Relaxed structures: HfZrGe2

Films of HfZrGe2 with (100) faces were cut to different thicknesses. Each has the bulk's composition, and bare surfaces. Indices refer to the conventional cell of the ordered crystal (Pmmn). The in-plane lattice was held at the bulk's, and all atoms relaxed.

The (100) surface of HfZrGe2 (Pmmn), 4.0 Å film, relaxed in PBE (VASP):
8
Lattice="7.6293 0 0 0 5.0695 0 0 0 14.9835" pbc="T T F"
Hf 3.815 0.629 6.234
Ge 1.69 2.307 6.407
Ge 5.939 2.307 6.407
Zr 0 4.774 6.887
Zr 3.815 3.344 8.097
Ge 2.125 0.742 8.577
Ge 5.505 0.742 8.577
Hf 0 2.42 8.75

The (100) surface of HfZrGe2 (Pmmn), 6.0 Å film, relaxed in PBE (VASP):
12
Lattice="7.6293 0 0 0 5.0695 0 0 0 16.967" pbc="T T F"
Ge 1.867 2.698 6.319
Ge 5.763 2.698 6.319
Hf 3.815 0.826 6.635
Zr 0 4.801 6.647
Ge 1.91 0.339 8.484
Ge 5.719 0.339 8.484
Hf 0 2.485 8.484
Zr 3.815 3.175 8.484
Hf 3.815 0.826 10.332
Zr 0 4.801 10.32
Ge 1.867 2.698 10.648
Ge 5.763 2.698 10.648

The (100) surface of HfZrGe2 (Pmmn), 7.9 Å film, relaxed in PBE (VASP):
16
Lattice="7.6293 0 0 0 5.0695 0 0 0 18.9506" pbc="T T F"
Ge 1.723 2.091 6.35
Ge 5.906 2.091 6.35
Hf 3.815 0.398 6.549
Zr 0 4.448 6.575
Zr 3.815 2.97 8.251
Ge 1.801 0.071 8.478
Ge 5.828 0.071 8.478
Hf 0 2.352 8.725
Hf 3.815 0.697 10.225
Ge 2.014 2.978 10.472
Ge 5.616 2.978 10.472
Zr 0 0.079 10.699
Hf 0 2.651 12.402
Zr 3.815 3.67 12.375
Ge 2.092 0.959 12.6
Ge 5.538 0.959 12.6
